Relaxed structures: Ga2S2Te

One point defect at a time was put into Ga2S2Te: Ga interstitial; Li interstitial. The perfect cell has 30 atoms. Its lattice was held, and the atoms relaxed.

Ga2S2Te (I41md), relaxed in PBEsol (GPAW):
{"group": "I4_1md", "cell": {"a": 7.078, "c": 10.157}, "sites": [["Ga", "8b", 0, 0.2231, 0.1603], ["S", "8b", 0, 0.2552, 0.3867], ["Te", "4a", 0, 0, 0.7477]]}

Ga2S2Te (I41md), relaxed in PBE+D3(BJ) (SIESTA):
{"group": "I4_1md", "cell": {"a": 7.058, "c": 10.059}, "sites": [["Ga", "8b", 0, 0.2238, 0.1607], ["S", "8b", 0, 0.2524, 0.3898], ["Te", "4a", 0, 0, 0.7407]]}

A neutral Ga interstitial in Ga2S2Te (I41md), 30-atom cell, relaxed in PBEsol (GPAW):
31
Lattice="-7.0778 0 0 0 -7.0778 0 -3.5389 -3.5389 15.2353" pbc="T T T"
S -5.352 -7.037 1.325
S -1.726 -7.037 1.325
Ga -7.078 -5.439 1.539
Ga -7.078 -1.646 1.58
Te -3.539 -2.847 2.612
Ga -3.539 -5.803 2.682
S -7.078 -5.171 3.833
S -7.078 -1.701 3.951
Ga -5.515 -3.417 4.225
Ga -1.563 -3.417 4.225
Te -3.539 -7.27 5.144
S -5.296 -3.677 6.502
S -1.782 -3.677 6.502
Ga -3.539 -5.227 6.682
Ga -3.539 -2.117 6.913
Te -7.078 -7.26 7.627
S -3.539 -5.472 8.98
S -3.539 -8.961 9.221
Ga -9.046 -7.201 9.276
Ga -5.11 -7.201 9.276
Te -7.078 -3.537 10.122
S -8.813 -7.079 11.569
S -5.343 -7.079 11.569
Ga -7.078 -8.651 11.781
Ga -7.078 -5.506 11.765
Te -3.539 -3.566 12.587
S -7.078 -8.867 14.08
S -7.078 -5.256 14.069
Ga -8.657 -3.52 14.241
Ga -5.498 -3.52 14.241
Te -3.539 -7.123 15.064

A neutral Ga interstitial in Ga2S2Te (I41md), 30-atom cell, relaxed in PBE+D3(BJ) (SIESTA):
31
Lattice="-7.0577 0 0 0 -7.0577 0 -3.5288 -3.5288 15.0881" pbc="T T T"
S -5.354 -7.05 1.31
S -1.704 -7.05 1.31
Ga -7.058 -5.42 1.489
Ga -7.058 -1.758 1.575
Te -3.529 -2.817 2.534
Ga -3.529 -5.771 2.627
S -7.058 -5.118 3.792
S -7.058 -1.605 4.027
Ga -5.509 -3.34 4.212
Ga -1.549 -3.34 4.212
Te -3.529 -7.248 5.092
S -5.306 -3.663 6.486
S -1.752 -3.663 6.486
Ga -3.529 -5.198 6.652
Ga -3.529 -2.113 6.882
Te -7.058 -7.213 7.475
S -3.529 -5.416 8.953
S -3.529 -8.933 9.176
Ga -9.01 -7.16 9.19
Ga -5.106 -7.16 9.19
Te -7.058 -3.548 9.959
S -8.806 -7.071 11.488
S -5.309 -7.071 11.488
Ga -7.058 -8.645 11.669
Ga -7.058 -5.503 11.662
Te -3.529 -3.596 12.364
S -7.058 -8.841 13.972
S -7.058 -5.269 13.965
Ga -8.646 -3.522 14.085
Ga -5.47 -3.522 14.085
Te -3.529 -7.188 14.734

A neutral Li interstitial in Ga2S2Te (I41md), 30-atom cell, relaxed in PBEsol (GPAW):
31
Lattice="-7.0778 0 0 0 -7.0778 0 -3.5389 -3.5389 15.2353" pbc="T T T"
S -5.401 -7.066 1.307
S -1.677 -7.066 1.307
Ga -7.078 -5.431 1.613
Ga -7.078 -1.645 1.672
Li -3.539 -6.279 2.562
Te -3.539 -3.482 2.564
S -7.078 -5.279 3.922
S -7.078 -1.73 3.987
Ga -5.534 -3.506 4.227
Ga -1.544 -3.506 4.227
Te -3.539 -7.09 5.192
S -5.308 -3.554 6.526
S -1.77 -3.554 6.526
Ga -3.539 -5.084 6.777
Ga -3.539 -2.028 6.792
Te -7.078 -7.087 7.596
S -3.539 -8.817 9.071
S -3.539 -5.339 9.059
Ga -9.034 -7.076 9.263
Ga -5.122 -7.076 9.263
Te -7.078 -3.532 10.109
S -8.817 -7.068 11.563
S -5.339 -7.068 11.563
Ga -7.078 -8.643 11.767
Ga -7.078 -5.496 11.764
Te -3.539 -3.529 12.557
S -7.078 -8.869 14.074
S -7.078 -5.261 14.067
Ga -8.66 -3.525 14.221
Ga -5.495 -3.525 14.221
Te -3.539 -7.068 15.145

A neutral Li interstitial in Ga2S2Te (I41md), 30-atom cell, relaxed in PBE+D3(BJ) (SIESTA):
31
Lattice="-7.0577 0 0 0 -7.0577 0 -3.5288 -3.5288 15.0881" pbc="T T T"
S -5.374 -7.081 1.345
S -1.684 -7.081 1.345
Ga -7.058 -5.44 1.487
Ga -7.058 -1.842 1.668
Li -3.529 -6.083 2.424
Te -3.529 -3.315 2.502
S -7.058 -5.125 3.812
Ga -5.529 -3.358 4.199
Ga -1.529 -3.358 4.199
S -7.058 -1.585 4.155
Te -3.529 -7.097 5.073
S -5.295 -3.558 6.495
S -1.763 -3.558 6.495
Ga -3.529 -5.101 6.708
Ga -3.529 -2.027 6.751
Te -7.058 -7.11 7.447
S -3.529 -8.795 9.017
S -3.529 -5.308 8.999
Ga -8.99 -7.046 9.183
Ga -5.125 -7.046 9.183
Te -7.058 -3.562 9.974
S -8.808 -7.076 11.484
S -5.307 -7.076 11.484
Ga -7.058 -8.655 11.675
Ga -7.058 -5.506 11.692
Te -3.529 -3.61 12.41
S -7.058 -8.851 13.98
S -7.058 -5.282 13.986
Ga -8.644 -3.533 14.133
Ga -5.471 -3.533 14.133
Te -3.529 -7.212 14.705
